Relaxed structures: SiC

In SiC, a fraction x of the Si atoms was replaced by Ge. Every composition used one cell of 8 atoms with 4 of these sites, and the atoms and the lattice relaxed.

Si3GeC4 (P-43m), relaxed in PBEsol (VASP):
{"group": "P-43m", "cell": {"a": 4.409}, "sites": [["C", "4e", 0.2433, 0.2433, 0.7567], ["Ge", "1b", 0.5, 0.5, 0.5], ["Si", "3d", 0, 0, 0.5]]}

SiGe3C4 (P-43m), relaxed in r2SCAN (VASP):
{"group": "P-43m", "cell": {"a": 4.529}, "sites": [["C", "4e", 0.2423, 0.2423, 0.2423], ["Ge", "3c", 0, 0.5, 0.5], ["Si", "1a", 0, 0, 0]]}
